Relaxed structures from a DFT study of interstitial As in MoS2 (P63/mmc)

They can include metastable forms and reference structures, such as a clean host or a free molecule. Learned potentials proposed many of the starting structures, and made any amorphous part.

A periodic cell (AsMo38S76, atomic moments summing to 2.3 μB), relaxed in r2SCAN+rVV10:
115
Lattice="-11.1062 -8.2442 0 1.5866 -13.7404 0 -3.1732 -5.4962 12.4361" pbc="T T T"
As 0 0 0
S -9.52 -18.339 1.622
S -6.341 -18.327 1.611
S -7.934 -15.581 1.587
S -4.751 -15.562 1.586
S -1.57 -15.559 1.623
S -9.532 -12.824 1.61
S -6.358 -12.815 1.586
S -3.172 -12.811 1.609
S -7.952 -10.063 1.621
S -4.771 -10.068 1.595
S -1.592 -10.082 1.612
S -6.353 -7.317 1.613
S -3.173 -7.327 1.586
S 0 -7.337 1.595
S -4.751 -4.572 1.596
S -1.579 -4.578 1.613
S -7.915 -21.055 1.679
S -0.018 -12.813 1.679
S -11.11 -10.094 1.679
Mo -4.755 -17.39 3.149
Mo -6.348 -14.652 3.137
Mo -9.521 -20.139 3.223
Mo -6.316 -20.131 3.216
Mo -7.928 -17.402 3.158
Mo -9.515 -14.664 3.15
Mo -0.011 -14.658 3.224
Mo -3.176 -14.646 3.158
Mo -11.107 -11.943 3.216
Mo -7.938 -11.909 3.158
Mo -4.773 -11.904 3.15
Mo -1.621 -11.887 3.214
Mo -9.512 -9.163 3.221
Mo -6.349 -9.155 3.162
Mo -3.181 -9.152 3.152
Mo -0.002 -9.161 3.161
Mo -4.751 -6.408 3.152
Mo -1.59 -6.42 3.152
Mo -3.171 -3.662 3.163
S -9.517 -18.29 4.735
S -6.331 -18.286 4.729
S -3.176 -18.316 4.704
S -11.105 -15.572 4.705
S -7.923 -15.568 4.701
S -4.767 -15.562 4.698
S -1.616 -15.581 4.736
S -9.501 -12.852 4.729
S -6.351 -12.83 4.701
S -3.21 -12.822 4.729
S -7.913 -10.091 4.734
S -4.763 -10.075 4.706
S -1.602 -10.045 4.73
S -6.315 -7.33 4.731
S -3.174 -7.328 4.705
S -1.606 -4.607 4.731
S -7.916 -21.056 4.765
S -0.021 -12.809 4.766
S -11.108 -10.097 4.766
S -11.087 -22.874 7.705
S -9.519 -20.153 7.731
S -6.378 -20.151 7.705
S -11.091 -17.436 7.706
S -7.93 -17.406 7.73
S -4.78 -17.39 7.702
S -1.585 -17.384 7.67
S -12.671 -14.672 7.67
S -9.482 -14.659 7.707
S -6.342 -14.651 7.735
S -3.192 -14.629 7.707
S -11.076 -11.9 7.7
S -7.926 -11.919 7.738
S -4.769 -11.913 7.735
S -1.588 -11.908 7.731
S -9.517 -9.165 7.732
S -6.362 -9.195 7.707
S -3.176 -9.191 7.701
S -4.777 -6.425 7.671
Mo -3.18 -18.317 9.215
Mo -11.072 -15.593 9.222
Mo -1.585 -15.538 9.22
Mo -12.682 -12.823 9.212
Mo -6.377 -7.35 9.219
Mo -3.172 -7.342 9.213
Mo -9.522 -23.819 9.273
Mo -11.103 -21.061 9.284
Mo -7.942 -21.073 9.284
Mo -12.69 -18.32 9.275
Mo -9.512 -18.329 9.284
Mo -6.344 -18.326 9.274
Mo -7.92 -15.577 9.286
Mo -4.755 -15.572 9.278
Mo -9.516 -12.835 9.278
Mo -6.345 -12.829 9.299
Mo -3.178 -12.816 9.286
Mo -7.938 -10.091 9.287
Mo -4.765 -10.079 9.277
S -11.114 -22.903 10.823
S -7.942 -22.909 10.84
S -9.519 -20.154 10.85
S -6.34 -20.163 10.823
S -12.693 -20.143 10.841
S -11.101 -17.399 10.824
S -7.921 -17.413 10.84
S -4.74 -17.418 10.815
S -1.583 -17.386 10.757
S -12.675 -14.668 10.757
S -9.521 -14.67 10.827
S -6.335 -14.666 10.85
S -3.161 -14.657 10.826
S -11.123 -11.921 10.813
S -4.759 -11.9 10.849
S -6.352 -9.154 10.825
S -3.173 -9.142 10.814
S -4.777 -6.426 10.757
S -7.942 -11.919 10.85

A periodic cell (AsMo38S76, charge +2, atomic moments summing to 0.8 μB), relaxed in r2SCAN+rVV10:
115
Lattice="-11.1062 -8.2442 0 1.5866 -13.7404 0 -3.1732 -5.4962 12.4361" pbc="T T T"
As 0 0 0
S -9.499 -18.318 1.599
S -6.322 -18.311 1.611
S -7.923 -15.578 1.577
S -4.751 -15.56 1.577
S -1.579 -15.563 1.583
S -9.514 -12.834 1.575
S -6.357 -12.815 1.572
S -3.185 -12.811 1.571
S 0.029 -12.801 1.617
S -11.076 -10.059 1.623
S -7.928 -10.056 1.6
S -4.77 -10.06 1.576
S -1.594 -10.062 1.573
S -6.335 -7.306 1.611
S -3.177 -7.319 1.573
S 0.004 -7.337 1.57
S -4.751 -4.569 1.587
S -1.586 -4.586 1.574
S -7.856 -21.021 1.662
Mo -4.743 -17.38 3.148
Mo -9.514 -14.661 3.126
Mo -6.343 -14.646 3.129
Mo -3.166 -14.639 3.132
Mo -11.102 -11.935 3.138
Mo -7.938 -11.903 3.137
Mo -4.767 -11.899 3.124
Mo -1.611 -11.885 3.134
Mo 0.002 -9.161 3.134
Mo -3.174 -9.15 3.128
Mo -4.741 -6.401 3.148
Mo -1.583 -6.415 3.125
Mo -3.16 -3.654 3.137
Mo -9.489 -20.127 3.185
Mo -6.292 -20.114 3.212
Mo -7.92 -17.393 3.152
Mo -0.003 -14.652 3.159
Mo -9.487 -9.14 3.187
Mo -6.339 -9.149 3.152
S -7.904 -21.046 4.747
S -9.515 -18.292 4.713
S -6.322 -18.27 4.73
S -3.154 -18.303 4.698
S -11.104 -15.573 4.683
S -7.927 -15.555 4.691
S -1.589 -15.565 4.699
S -4.752 -15.544 4.691
S -9.52 -12.837 4.691
S -6.348 -12.818 4.684
S -3.183 -12.806 4.688
S -0.013 -12.806 4.699
S -11.103 -10.09 4.701
S -7.914 -10.083 4.715
S -4.751 -10.076 4.69
S -1.595 -10.067 4.689
S -6.3 -7.326 4.73
S -3.156 -7.328 4.691
S -1.579 -4.591 4.69
S -11.114 -22.89 7.746
S -9.536 -20.153 7.745
S -6.392 -20.155 7.706
S -11.098 -17.414 7.747
S -7.942 -17.405 7.747
S -4.779 -17.397 7.721
S -1.59 -17.391 7.735
S -12.68 -14.675 7.737
S -9.51 -14.675 7.749
S -3.173 -14.644 7.745
S -11.104 -11.916 7.737
S -7.941 -11.937 7.745
S -4.766 -11.925 7.745
S -9.539 -9.177 7.738
S -6.371 -9.21 7.706
S -3.178 -9.188 7.723
S -4.789 -6.435 7.689
S -6.345 -14.663 7.752
S -1.589 -11.908 7.754
Mo -3.205 -18.34 9.25
Mo -6.401 -7.367 9.224
Mo -9.533 -23.826 9.299
Mo -11.11 -21.066 9.311
Mo -7.952 -21.08 9.288
Mo -12.695 -18.32 9.302
Mo -9.519 -18.331 9.309
Mo -6.354 -18.332 9.284
Mo -11.082 -15.596 9.302
Mo -7.926 -15.582 9.312
Mo -4.755 -15.578 9.299
Mo -1.591 -15.546 9.298
Mo -12.689 -12.829 9.277
Mo -9.526 -12.842 9.304
Mo -6.35 -12.835 9.307
Mo -3.179 -12.82 9.31
Mo -7.95 -10.101 9.288
Mo -4.773 -10.088 9.284
Mo -3.203 -7.354 9.252
S -7.941 -22.912 10.849
S -6.358 -20.175 10.825
S -4.765 -17.424 10.836
S -1.617 -17.422 10.813
S -12.721 -14.68 10.819
S -6.371 -9.17 10.825
S -3.194 -9.163 10.838
S -4.837 -6.46 10.774
S -11.107 -22.895 10.862
S -9.516 -20.161 10.863
S -12.697 -20.144 10.866
S -11.099 -17.419 10.863
S -7.923 -17.421 10.86
S -9.508 -14.67 10.865
S -6.336 -14.666 10.864
S -3.179 -14.647 10.861
S -11.114 -11.918 10.853
S -7.942 -11.92 10.859
S -4.77 -11.903 10.859

A periodic cell (AsMo18S36, charge +1, atomic moments summing to 1.3 μB), relaxed in r2SCAN+rVV10:
55
Lattice="9.5196 0 0 4.7598 8.2442 0 0 0 12.4361" pbc="T T T"
S 6.305 3.697 1.348
S 1.538 0.922 1.361
S 4.704 0.927 1.353
S 7.902 0.93 1.359
S 3.116 3.686 1.353
S 9.493 3.685 1.358
S 4.718 6.439 1.355
S 7.88 6.436 1.355
S 11.065 6.42 1.358
Mo 6.298 1.849 2.88
Mo 3.105 1.858 2.899
Mo 9.49 1.859 2.908
Mo 4.694 4.614 2.891
Mo 7.908 4.61 2.894
Mo 11.064 4.595 2.926
Mo 6.297 7.341 2.928
Mo 9.473 7.318 2.899
Mo 12.649 7.325 2.904
S 4.659 0.898 4.399
S 7.935 0.905 4.414
S 6.301 3.769 4.388
S 1.543 0.937 4.479
S 3.132 3.684 4.478
S 9.481 3.688 4.481
S 4.708 6.427 4.479
S 7.894 6.426 4.475
S 11.062 6.425 4.481
As 6.272 1.912 6.077
S 3.182 1.805 7.897
S 9.488 1.807 7.895
S 4.771 4.554 7.895
S 7.898 4.554 7.896
S 11.097 4.572 7.873
S 6.33 7.313 7.871
S 9.506 7.34 7.895
S 12.685 7.337 7.893
S 6.344 1.81 8.228
Mo 1.577 0.911 9.431
Mo 3.17 3.651 9.434
Mo 9.51 3.654 9.431
Mo 4.742 6.396 9.434
Mo 7.929 6.4 9.431
Mo 11.098 6.412 9.434
Mo 4.696 0.873 9.537
Mo 7.988 0.869 9.54
Mo 6.338 3.718 9.54
S 3.118 1.834 11.02
S 9.555 1.842 11.021
S 4.71 4.593 11.022
S 7.962 4.596 11.02
S 11.097 4.571 10.972
S 6.333 7.314 10.973
S 9.498 7.272 11.02
S 12.688 7.269 11.023
S 6.337 1.817 11.072

A periodic cell (AsMo18S36, charge +3), relaxed in HSE06:
55
Lattice="9.5196 0 0 4.7598 8.2442 0 0 0 12.4361" pbc="T T T"
S 1.582 0.919 1.647
S 4.761 0.917 1.625
S 7.938 0.919 1.644
S 3.173 3.672 1.626
S 6.349 3.672 1.619
S 9.52 3.679 1.632
S 4.76 6.417 1.641
S 7.94 6.411 1.632
S 11.1 6.412 1.634
Mo 3.191 1.845 3.153
Mo 6.325 1.847 3.152
Mo 9.516 1.849 3.177
Mo 4.759 4.559 3.158
Mo 7.926 4.58 3.167
Mo 11.105 4.58 3.167
Mo 6.356 7.32 3.177
Mo 9.516 7.33 3.167
Mo 12.677 7.322 3.179
S 1.602 0.928 4.693
S 4.762 0.93 4.699
S 7.919 0.928 4.696
S 3.185 3.663 4.703
S 6.337 3.662 4.703
S 9.519 3.675 4.707
S 4.76 6.401 4.698
S 7.937 6.413 4.707
S 11.103 6.413 4.709
S 3.177 1.832 7.721
S 6.341 1.832 7.722
S 9.519 1.843 7.73
S 4.76 4.57 7.723
S 7.942 4.582 7.727
S 11.094 4.581 7.727
S 6.36 7.316 7.733
S 9.517 7.314 7.731
S 12.676 7.315 7.738
Mo 1.602 0.923 9.25
Mo 4.763 0.915 9.263
Mo 7.923 0.925 9.252
Mo 3.174 3.665 9.262
Mo 6.353 3.664 9.263
Mo 9.519 3.684 9.271
Mo 4.764 6.395 9.252
Mo 7.953 6.397 9.277
Mo 11.087 6.399 9.278
S 3.179 1.833 10.796
S 6.339 1.833 10.798
S 9.521 1.827 10.788
S 4.76 4.565 10.797
S 7.93 4.572 10.811
S 11.106 4.571 10.804
S 6.343 7.328 10.785
S 9.517 7.327 10.804
S 12.698 7.327 10.781
As 14.273 8.239 12.434

A periodic cell (AsMo18S36, charge +2, net moment 1 μB), relaxed in HSE06:
55
Lattice="9.5196 0 0 4.7598 8.2442 0 0 0 12.4361" pbc="T T T"
S 6.336 3.663 1.647
S 4.746 0.92 1.665
S 7.958 0.922 1.677
S 1.633 0.952 1.727
S 3.167 3.658 1.666
S 9.514 3.663 1.667
S 4.771 6.436 1.669
S 7.924 6.413 1.665
S 11.095 6.409 1.661
Mo 3.198 1.85 3.238
Mo 6.331 1.837 3.181
Mo 9.53 1.842 3.226
Mo 4.754 4.568 3.184
Mo 7.915 4.573 3.191
Mo 11.098 4.577 3.196
Mo 6.357 7.337 3.221
Mo 9.509 7.324 3.194
Mo 12.674 7.32 3.202
S 4.78 0.912 4.741
S 7.919 0.92 4.726
S 3.18 3.688 4.745
S 6.328 3.658 4.723
S 9.51 3.679 4.736
S 4.755 6.405 4.725
S 7.934 6.403 4.734
S 11.095 6.409 4.729
S 1.602 0.926 4.761
S 3.184 1.835 7.701
S 6.345 1.842 7.696
S 9.524 1.839 7.704
S 4.769 4.566 7.694
S 7.951 4.587 7.706
S 11.099 4.556 7.684
S 6.36 7.325 7.703
S 9.499 7.332 7.688
S 12.677 7.318 7.668
Mo 1.605 0.924 9.228
Mo 4.77 0.92 9.235
Mo 7.922 0.908 9.209
Mo 3.181 3.668 9.234
Mo 6.363 3.671 9.238
Mo 9.525 3.676 9.245
Mo 4.749 6.402 9.203
Mo 7.948 6.408 9.248
Mo 11.08 6.394 9.191
S 12.645 7.292 10.702
S 3.184 1.836 10.769
S 6.355 1.831 10.765
S 9.509 1.809 10.761
S 4.765 4.581 10.762
S 7.943 4.581 10.782
S 11.112 4.586 10.764
S 6.321 7.322 10.753
S 9.533 7.324 10.764
As 14.277 8.243 12.433

A periodic cell (AsMo18S36, charge +1, net moment 2 μB), relaxed in HSE06:
55
Lattice="9.5196 0 0 4.7598 8.2442 0 0 0 12.4361" pbc="T T T"
S 1.628 0.95 1.728
S 4.754 0.927 1.683
S 7.935 0.932 1.689
S 3.178 3.656 1.678
S 6.336 3.659 1.664
S 9.516 3.661 1.673
S 4.765 6.43 1.677
S 7.928 6.413 1.669
S 11.098 6.41 1.668
Mo 6.331 1.844 3.222
Mo 9.523 1.841 3.232
Mo 4.76 4.569 3.209
Mo 7.92 4.574 3.197
Mo 11.1 4.574 3.201
Mo 6.357 7.333 3.224
Mo 9.51 7.322 3.201
Mo 12.676 7.327 3.209
Mo 3.194 1.847 3.25
S 7.925 0.918 4.745
S 6.336 3.667 4.744
S 9.513 3.679 4.74
S 4.757 6.412 4.735
S 7.937 6.402 4.738
S 11.094 6.406 4.733
S 1.596 0.922 4.764
S 4.772 0.902 4.757
S 3.174 3.688 4.755
S 3.184 1.838 7.696
S 6.342 1.842 7.692
S 9.522 1.833 7.695
S 4.766 4.565 7.689
S 7.943 4.577 7.685
S 11.105 4.556 7.675
S 6.354 7.326 7.685
S 9.506 7.342 7.672
S 12.683 7.322 7.665
Mo 1.603 0.918 9.221
Mo 4.769 0.922 9.229
Mo 7.922 0.911 9.206
Mo 3.179 3.67 9.229
Mo 6.359 3.671 9.232
Mo 9.518 3.675 9.22
Mo 4.756 6.404 9.197
Mo 7.947 6.4 9.207
Mo 11.085 6.397 9.179
S 6.344 7.313 10.74
S 9.525 7.317 10.747
S 12.651 7.294 10.701
S 3.181 1.835 10.762
S 6.351 1.831 10.76
S 9.514 1.815 10.752
S 4.763 4.584 10.757
S 7.943 4.586 10.765
S 11.101 4.589 10.751
As 14.277 8.242 12.434

A periodic cell (AsMo18S36, net moment 3 μB), relaxed in HSE06:
{"group": "P-1", "cell": {"a": 9.52, "b": 9.52, "c": 12.436, "alpha": 90.0, "beta": 90.0, "gamma": 120.0}, "sites": [["As", "1g", 0, 0.5, 0.5], ["Mo", "2i", 0.1109, 0.0548, 0.759], ["Mo", "2i", 0.1113, 0.7226, 0.7614], ["Mo", "2i", 0.1116, 0.3879, 0.7614], ["Mo", "2i", 0.2231, 0.6118, 0.2385], ["Mo", "2i", 0.2234, 0.2773, 0.237], ["Mo", "2i", 0.2239, 0.9468, 0.237], ["Mo", "2i", 0.4444, 0.0553, 0.7591], ["Mo", "2i", 0.4446, 0.3886, 0.759], ["Mo", "2i", 0.4464, 0.7234, 0.7633], ["S", "2i", 0.1099, 0.0549, 0.1154], ["S", "2i", 0.1116, 0.3889, 0.1155], ["S", "2i", 0.1117, 0.7226, 0.1157], ["S", "2i", 0.1127, 0.7248, 0.361], ["S", "2i", 0.1131, 0.3876, 0.3607], ["S", "2i", 0.1135, 0.0565, 0.3625], ["S", "2i", 0.2213, 0.9434, 0.6361], ["S", "2i", 0.2214, 0.2778, 0.6362], ["S", "2i", 0.2219, 0.611, 0.8844], ["S", "2i", 0.2226, 0.9458, 0.8826], ["S", "2i", 0.2228, 0.2764, 0.8826], ["S", "2i", 0.2241, 0.612, 0.6389], ["S", "2i", 0.4441, 0.7219, 0.3639], ["S", "2i", 0.4443, 0.0566, 0.3626], ["S", "2i", 0.4445, 0.3873, 0.3624], ["S", "2i", 0.4458, 0.0546, 0.1152], ["S", "2i", 0.4458, 0.3908, 0.1153], ["S", "2i", 0.4465, 0.7232, 0.1173]]}

A periodic cell (AsMo18S36, charge -1), relaxed in HSE06:
55
Lattice="9.5196 0 0 4.7598 8.2442 0 0 0 12.4361" pbc="T T T"
S 1.617 0.894 1.405
S 7.9 0.887 1.405
S 3.206 3.639 1.426
S 6.315 3.633 1.424
S 9.52 3.675 1.357
S 4.76 6.386 1.443
S 7.934 6.437 1.41
S 11.1 6.434 1.411
S 4.754 0.901 1.455
Mo 9.513 1.807 2.875
Mo 7.902 4.594 2.888
Mo 11.13 4.591 2.891
Mo 6.349 7.316 2.949
Mo 12.684 7.309 2.948
Mo 3.163 1.817 2.972
Mo 6.344 1.811 2.97
Mo 4.76 4.557 2.974
Mo 9.514 7.31 2.974
S 9.518 3.713 4.279
S 1.554 0.901 4.459
S 4.758 0.901 4.513
S 7.958 0.895 4.455
S 3.154 3.663 4.497
S 6.371 3.656 4.496
S 4.76 6.404 4.497
S 7.92 6.391 4.487
S 11.114 6.389 4.489
S 9.516 2.569 6.27
S 3.155 1.799 7.995
S 6.358 1.791 7.994
S 4.76 4.557 7.978
S 7.978 4.552 8.039
S 11.06 4.555 8.041
S 6.367 7.304 8.003
S 9.513 7.292 8.007
S 12.674 7.312 8
As 9.522 1.777 8.154
Mo 4.759 0.909 9.52
Mo 3.176 3.649 9.519
Mo 6.352 3.642 9.517
Mo 4.762 6.394 9.513
Mo 11.12 6.388 9.546
Mo 1.669 0.842 9.607
Mo 7.859 0.848 9.607
Mo 7.921 6.38 9.551
Mo 9.523 3.723 9.674
S 4.763 4.56 11.03
S 9.517 7.315 11.048
S 3.218 1.838 11.076
S 6.298 1.831 11.076
S 9.52 1.781 11.088
S 7.863 4.578 11.107
S 11.173 4.588 11.107
S 6.336 7.252 11.086
S 12.702 7.256 11.087

A periodic cell (AsMo18S36, charge -2, net moment 1 μB), relaxed in HSE06:
55
Lattice="9.5196 0 0 4.7598 8.2442 0 0 0 12.4361" pbc="T T T"
S 1.604 0.933 1.739
S 4.756 0.941 1.714
S 7.949 0.912 1.709
S 3.188 3.658 1.718
S 6.329 3.656 1.716
S 9.519 3.651 1.705
S 4.759 6.441 1.703
S 7.92 6.421 1.702
S 11.107 6.418 1.703
Mo 7.924 4.574 3.224
Mo 11.101 4.57 3.228
Mo 9.507 7.337 3.225
Mo 3.176 1.84 3.3
Mo 6.34 1.838 3.283
Mo 9.53 1.831 3.272
Mo 4.76 4.57 3.285
Mo 6.351 7.341 3.265
Mo 12.684 7.328 3.255
S 1.59 0.918 4.812
S 4.766 0.905 4.793
S 7.936 0.918 4.789
S 3.16 3.683 4.792
S 6.355 3.669 4.783
S 9.516 3.686 4.768
S 4.761 6.418 4.786
S 7.947 6.404 4.761
S 11.079 6.403 4.759
S 9.518 1.826 7.643
S 7.924 4.576 7.647
S 11.119 4.561 7.637
S 6.343 7.326 7.641
S 9.513 7.339 7.637
S 12.689 7.326 7.617
S 3.199 1.841 7.671
S 6.332 1.84 7.669
S 4.763 4.558 7.661
Mo 9.519 3.674 9.145
Mo 7.939 6.406 9.147
Mo 11.103 6.404 9.129
Mo 1.594 0.917 9.175
Mo 4.772 0.907 9.204
Mo 7.928 0.903 9.165
Mo 3.177 3.674 9.201
Mo 6.355 3.67 9.205
Mo 4.748 6.413 9.158
S 3.172 1.826 10.726
S 6.359 1.823 10.728
S 9.52 1.806 10.723
S 4.759 4.593 10.724
S 7.95 4.588 10.714
S 11.091 4.587 10.711
S 6.33 7.332 10.721
S 9.523 7.303 10.716
S 12.676 7.311 10.692
As 4.758 8.242 12.434

A periodic cell (AsMo18S36, charge -3), relaxed in HSE06:
55
Lattice="9.5196 0 0 4.7598 8.2442 0 0 0 12.4361" pbc="T T T"
S 1.586 0.92 1.724
S 4.761 0.945 1.718
S 7.944 0.912 1.715
S 9.521 3.648 1.71
S 3.196 3.663 1.725
S 6.333 3.66 1.727
S 4.757 6.442 1.704
S 7.919 6.422 1.707
S 11.115 6.422 1.71
Mo 7.928 4.574 3.231
Mo 11.106 4.569 3.229
Mo 9.508 7.344 3.224
Mo 3.168 1.835 3.296
Mo 6.341 1.845 3.299
Mo 9.52 1.827 3.277
Mo 4.768 4.568 3.307
Mo 6.34 7.333 3.27
Mo 12.689 7.329 3.268
S 1.584 0.914 4.811
S 4.758 0.911 4.794
S 7.933 0.919 4.802
S 3.16 3.673 4.794
S 6.37 3.675 4.796
S 9.521 3.686 4.771
S 4.76 6.417 4.801
S 7.952 6.407 4.761
S 11.077 6.403 4.761
S 9.519 1.827 7.628
S 7.909 4.57 7.635
S 11.119 4.571 7.635
S 6.345 7.325 7.628
S 9.521 7.332 7.635
S 12.695 7.329 7.618
S 3.201 1.84 7.668
S 6.327 1.837 7.668
S 4.758 4.557 7.658
Mo 9.512 3.677 9.126
Mo 7.938 6.4 9.132
Mo 11.112 6.41 9.133
Mo 1.59 0.915 9.161
Mo 4.77 0.899 9.205
Mo 7.938 0.91 9.159
Mo 3.172 3.675 9.199
Mo 6.351 3.67 9.198
Mo 4.758 6.417 9.153
S 3.164 1.822 10.719
S 6.359 1.822 10.722
S 9.522 1.81 10.717
S 4.757 4.595 10.719
S 7.945 4.585 10.703
S 11.084 4.583 10.705
S 6.334 7.332 10.714
S 9.519 7.299 10.713
S 12.696 7.326 10.71
As 14.276 8.241 12.434

A periodic cell (AsMo18S36, net moment 1 μB), relaxed in HSE06:
55
Lattice="9.5196 0 0 4.7598 8.2442 0 0 0 12.4361" pbc="T T T"
S 1.622 0.946 1.732
S 4.759 0.934 1.694
S 7.939 0.925 1.689
S 3.185 3.658 1.691
S 6.332 3.657 1.68
S 9.517 3.658 1.678
S 4.762 6.436 1.675
S 7.927 6.415 1.675
S 11.098 6.41 1.675
Mo 6.335 1.845 3.248
Mo 9.521 1.839 3.238
Mo 4.763 4.567 3.24
Mo 7.922 4.574 3.202
Mo 11.098 4.573 3.206
Mo 6.353 7.333 3.229
Mo 9.509 7.325 3.206
Mo 12.679 7.327 3.216
Mo 3.191 1.846 3.262
S 9.513 3.68 4.746
S 4.757 6.416 4.747
S 7.939 6.402 4.741
S 11.089 6.404 4.738
S 1.593 0.92 4.772
S 4.77 0.899 4.769
S 7.93 0.915 4.756
S 3.167 3.687 4.766
S 6.344 3.668 4.759
S 3.19 1.84 7.692
S 6.34 1.842 7.688
S 9.522 1.828 7.682
S 4.766 4.564 7.683
S 7.934 4.576 7.671
S 11.112 4.557 7.663
S 6.349 7.329 7.673
S 9.508 7.345 7.66
S 12.686 7.324 7.657
Mo 1.6 0.917 9.213
Mo 4.77 0.919 9.223
Mo 7.926 0.912 9.201
Mo 3.181 3.671 9.223
Mo 6.356 3.67 9.227
Mo 9.516 3.677 9.189
Mo 4.758 6.406 9.192
Mo 7.944 6.399 9.182
Mo 11.088 6.398 9.167
S 7.947 4.587 10.749
S 11.094 4.586 10.739
S 6.34 7.319 10.741
S 9.52 7.31 10.736
S 12.656 7.298 10.697
S 3.181 1.835 10.754
S 6.351 1.83 10.754
S 9.516 1.808 10.754
S 4.762 4.586 10.751
As 4.759 8.243 12.433

A periodic cell (AsMo18S36, charge +3), relaxed in DD-RSH-CAM:
55
Lattice="9.5196 0 0 4.7598 8.2442 0 0 0 12.4361" pbc="T T T"
S 4.761 0.917 1.627
S 7.938 0.919 1.647
S 3.173 3.672 1.628
S 6.348 3.672 1.62
S 9.52 3.68 1.634
S 4.76 6.417 1.644
S 7.941 6.412 1.633
S 11.1 6.412 1.636
S 1.582 0.919 1.651
Mo 3.192 1.845 3.154
Mo 6.324 1.847 3.154
Mo 9.516 1.85 3.178
Mo 4.76 4.559 3.16
Mo 7.925 4.579 3.168
Mo 11.105 4.58 3.169
Mo 6.356 7.32 3.178
Mo 9.516 7.33 3.168
Mo 12.677 7.321 3.18
S 1.602 0.929 4.693
S 4.762 0.93 4.7
S 7.919 0.928 4.696
S 3.185 3.663 4.705
S 6.337 3.662 4.705
S 9.519 3.675 4.707
S 4.76 6.401 4.699
S 7.938 6.413 4.708
S 11.103 6.413 4.71
S 3.177 1.832 7.72
S 6.341 1.832 7.721
S 9.519 1.843 7.729
S 4.76 4.569 7.722
S 7.942 4.582 7.725
S 11.094 4.581 7.725
S 6.36 7.316 7.732
S 9.517 7.314 7.729
S 12.676 7.315 7.737
Mo 1.602 0.923 9.249
Mo 4.764 0.915 9.261
Mo 7.923 0.925 9.251
Mo 3.174 3.665 9.261
Mo 6.353 3.665 9.262
Mo 9.519 3.685 9.269
Mo 4.764 6.395 9.251
Mo 7.954 6.396 9.275
Mo 11.087 6.398 9.276
S 3.179 1.833 10.794
S 6.339 1.833 10.796
S 9.521 1.827 10.785
S 4.76 4.564 10.796
S 7.93 4.572 10.809
S 11.105 4.571 10.802
S 6.343 7.328 10.781
S 9.517 7.327 10.802
S 12.698 7.327 10.778
As 14.273 8.239 12.434

A periodic cell (AsMo18S36, charge +2, net moment 1 μB), relaxed in DD-RSH-CAM:
55
Lattice="9.5196 0 0 4.7598 8.2442 0 0 0 12.4361" pbc="T T T"
S 6.337 3.663 1.649
S 1.628 0.949 1.727
S 4.747 0.92 1.667
S 7.958 0.923 1.681
S 3.168 3.658 1.667
S 9.515 3.663 1.669
S 4.771 6.435 1.672
S 7.925 6.413 1.667
S 11.096 6.409 1.662
Mo 3.197 1.849 3.237
Mo 6.33 1.837 3.183
Mo 9.529 1.844 3.229
Mo 4.754 4.567 3.186
Mo 7.916 4.573 3.192
Mo 11.099 4.577 3.197
Mo 6.357 7.335 3.223
Mo 9.51 7.324 3.195
Mo 12.675 7.321 3.203
S 4.779 0.913 4.741
S 7.919 0.92 4.728
S 3.18 3.687 4.745
S 6.329 3.658 4.725
S 9.511 3.68 4.737
S 4.755 6.405 4.726
S 7.935 6.403 4.735
S 11.096 6.41 4.73
S 1.602 0.926 4.762
S 3.183 1.835 7.7
S 6.344 1.841 7.695
S 9.524 1.839 7.703
S 4.768 4.565 7.692
S 7.95 4.586 7.705
S 11.098 4.557 7.684
S 6.36 7.324 7.701
S 9.5 7.331 7.688
S 12.677 7.318 7.667
Mo 1.604 0.923 9.226
Mo 4.769 0.92 9.234
Mo 7.922 0.909 9.206
Mo 3.18 3.667 9.233
Mo 6.363 3.671 9.237
Mo 9.525 3.677 9.243
Mo 4.75 6.401 9.2
Mo 7.948 6.407 9.246
Mo 11.082 6.396 9.192
S 6.322 7.321 10.748
S 12.651 7.295 10.702
S 3.183 1.835 10.767
S 6.354 1.831 10.763
S 9.508 1.809 10.758
S 4.764 4.581 10.76
S 7.942 4.581 10.78
S 11.111 4.586 10.762
S 9.532 7.324 10.762
As 14.277 8.243 12.433

A periodic cell (AsMo18S36, charge +1, net moment 2 μB), relaxed in DD-RSH-CAM:
55
Lattice="9.5196 0 0 4.7598 8.2442 0 0 0 12.4361" pbc="T T T"
S 1.626 0.949 1.728
S 4.754 0.927 1.683
S 7.936 0.931 1.691
S 3.178 3.656 1.679
S 6.336 3.659 1.665
S 9.516 3.661 1.674
S 4.765 6.431 1.679
S 7.928 6.413 1.67
S 11.098 6.41 1.669
Mo 6.331 1.845 3.223
Mo 9.523 1.841 3.233
Mo 4.761 4.568 3.211
Mo 7.919 4.574 3.197
Mo 11.1 4.575 3.201
Mo 6.357 7.333 3.225
Mo 9.51 7.322 3.201
Mo 12.676 7.326 3.21
Mo 3.194 1.847 3.251
S 7.925 0.919 4.745
S 6.336 3.667 4.745
S 9.513 3.68 4.74
S 4.757 6.412 4.735
S 7.938 6.402 4.738
S 11.094 6.406 4.734
S 1.596 0.922 4.765
S 4.772 0.902 4.758
S 3.174 3.688 4.755
S 3.184 1.838 7.696
S 6.341 1.842 7.691
S 9.522 1.833 7.694
S 4.766 4.565 7.689
S 7.942 4.577 7.684
S 11.105 4.556 7.674
S 6.353 7.326 7.684
S 9.506 7.342 7.671
S 12.683 7.322 7.665
Mo 1.603 0.918 9.219
Mo 4.769 0.922 9.228
Mo 7.922 0.912 9.205
Mo 3.179 3.67 9.228
Mo 6.359 3.671 9.232
Mo 9.518 3.676 9.219
Mo 4.756 6.403 9.197
Mo 7.948 6.4 9.207
Mo 11.085 6.397 9.178
S 6.343 7.313 10.739
S 9.525 7.317 10.746
S 12.653 7.295 10.701
S 3.181 1.835 10.761
S 6.351 1.831 10.759
S 9.514 1.814 10.75
S 4.763 4.583 10.755
S 7.943 4.585 10.765
S 11.101 4.588 10.75
As 14.277 8.242 12.434
